Relaxed structures: ScAlO3

Films of ScAlO3 with (11-20) faces were cut to different thicknesses. Each has the bulk's composition, and bare surfaces. Indices refer to the conventional cell of the ordered crystal (R3c). The in-plane lattice was held at the bulk's, and all atoms relaxed.

The (11-20) surface of ScAlO3 (R3c), 5.1 Å film, relaxed in PBE (Quantum ESPRESSO):
20
Lattice="7.3916 -0.0071 0 -0.322 5.3313 0 0 0 17.631" pbc="T T F"
O 2.81 0.68 6.684
O 4.488 2.966 6.753
O 0.598 4.315 6.937
Sc 2.69 4.043 7.085
Al 4.017 1.546 7.731
Sc 6.129 4.117 7.678
Al 1.314 0.653 7.806
O 6.958 0.869 8.131
O 4.287 5.119 8.266
O 2.056 2.314 8.433
O 1.895 4.98 9.198
O 4.448 2.453 9.365
O 6.797 3.535 9.5
Al 1.153 3.319 9.825
Al 3.856 4.211 9.9
Sc 6.29 1.451 9.953
Sc 2.851 1.377 10.546
O 0.759 1.649 10.694
O 4.649 0.301 10.878
O 2.649 3.346 10.947

The (11-20) surface of ScAlO3 (R3c), 7.6 Å film, relaxed in PBE (Quantum ESPRESSO):
30
Lattice="7.3916 -0.0071 0 -0.322 5.3313 0 0 0 20.1804" pbc="T T F"
O 4.559 2.958 6.732
O 0.515 4.608 6.752
O 3.067 0.649 6.866
Sc 2.755 3.954 7.372
Sc 6.095 4.143 7.493
Al 1.338 0.804 7.588
Al 4.561 1.352 7.607
O 6.445 0.991 7.817
O 1.654 2.464 8.408
O 4.231 4.738 8.565
O 1.419 5.237 9.133
O 4.363 2.015 9.321
O 6.505 3.534 9.416
Sc 6.309 1.396 9.922
Al 4.588 3.75 10.126
Al 0.893 3.753 10.055
Sc 2.613 1.4 10.259
O 2.809 3.538 10.764
O 0.667 2.018 10.859
O 5.114 5.233 11.047
O 0.535 4.742 11.616
O 5.35 2.46 11.772
O 2.749 0.994 12.364
Al 5.033 0.8 12.593
Al 0.865 1.355 12.573
Sc 2.399 4.147 12.687
Sc 6.45 3.951 12.808
O 6.763 0.645 13.315
O 0.863 2.962 13.449
O 4.211 4.605 13.428

The (11-20) surface of ScAlO3 (R3c), 10.2 Å film, relaxed in PBE (Quantum ESPRESSO):
40
Lattice="7.3916 -0.0071 0 -0.322 5.3313 0 0 0 22.7297" pbc="T T F"
O 4.558 2.956 6.713
O 0.515 4.565 6.727
O 3.043 0.631 6.899
Sc 2.745 3.948 7.382
Sc 6.108 4.112 7.495
Al 1.248 0.781 7.573
Al 4.577 1.338 7.579
O 6.497 0.989 7.793
O 1.625 2.443 8.373
O 4.258 4.765 8.567
O 1.316 5.233 9.154
O 4.389 2.041 9.257
O 6.53 3.551 9.432
Sc 6.315 1.426 9.951
Sc 2.604 1.445 10.091
Al 0.873 3.751 10.121
Al 4.605 3.784 10.131
O 2.772 3.55 10.679
O 0.675 1.974 10.944
O 5.121 5.293 11.141
O 5.282 2.627 11.589
O 0.514 4.639 11.786
O 2.933 0.884 12.051
Al 1.034 1.085 12.609
Al 4.766 1.118 12.599
Sc 2.443 4.111 12.639
Sc 6.154 4.091 12.779
O 6.691 0.886 13.298
O 4.228 4.707 13.472
O 1.477 2.567 13.576
O 4.419 2.099 14.163
O 1.464 5.108 14.357
O 6.336 3.655 14.937
Sc 6.269 1.446 15.235
Al 1.087 3.447 15.157
Al 4.416 4.004 15.151
Sc 2.906 1.282 15.348
O 2.882 3.296 15.831
O 4.719 0.29 16.017
O 0.676 1.899 16.003
